Relaxed structures: Pd3Au

The crystal structure of Pd3Au was changed from Pm-3m to Pmm2 or I4/mmm. The composition was held, and the atoms and the lattice relaxed within each structure's symmetry.

Pd3Au (Pm-3m), relaxed in optB88-vdW (VASP):
{"group": "Pm-3m", "cell": {"a": 3.992}, "sites": [["Au", "1a", 0, 0, 0], ["Pd", "3c", 0, 0.5, 0.5]]}

Pd3Au (Pm-3m), relaxed in OFR2 (VASP):
{"group": "Pm-3m", "cell": {"a": 3.935}, "sites": [["Au", "1a", 0, 0, 0], ["Pd", "3c", 0, 0.5, 0.5]]}

Pd3Au (Pm-3m), relaxed in LAK (VASP):
{"group": "Pm-3m", "cell": {"a": 4.082}, "sites": [["Au", "1a", 0, 0, 0], ["Pd", "3c", 0, 0.5, 0.5]]}

Pd3Au (Pmm2), relaxed in r2SCAN (our DFT code):
{"group": "Pmm2", "cell": {"a": 2.762, "b": 4.662, "c": 4.856}, "sites": [["Au", "1d", 0.5, 0.5, 0.8249], ["Pd", "1a", 0, 0, 0.0041], ["Pd", "1b", 0, 0.5, 0.3256], ["Pd", "1c", 0.5, 0, 0.4975]]}

Pd3Au (Pmm2), relaxed in optB88-vdW (VASP):
{"group": "Pmm2", "cell": {"a": 2.794, "b": 4.691, "c": 4.878}, "sites": [["Au", "1d", 0.5, 0.5, 0.8273], ["Pd", "1a", 0, 0, 0.0018], ["Pd", "1b", 0, 0.5, 0.3283], ["Pd", "1c", 0.5, 0, 0.4946]]}

Pd3Au (I4/mmm), relaxed in optB88-vdW (VASP):
{"group": "I4/mmm", "cell": {"a": 3.993, "c": 7.98}, "sites": [["Au", "2b", 0, 0, 0.5], ["Pd", "2a", 0, 0, 0], ["Pd", "4d", 0, 0.5, 0.25]]}

Pd3Au (I4/mmm), relaxed in OFR2 (VASP):
{"group": "I4/mmm", "cell": {"a": 3.942, "c": 7.843}, "sites": [["Au", "2b", 0, 0, 0.5], ["Pd", "2a", 0, 0, 0], ["Pd", "4d", 0, 0.5, 0.25]]}

Pd3Au (I4/mmm), relaxed in LAK (VASP):
{"group": "I4/mmm", "cell": {"a": 4.06, "c": 8.269}, "sites": [["Au", "2b", 0, 0, 0.5], ["Pd", "2a", 0, 0, 0], ["Pd", "4d", 0, 0.5, 0.25]]}
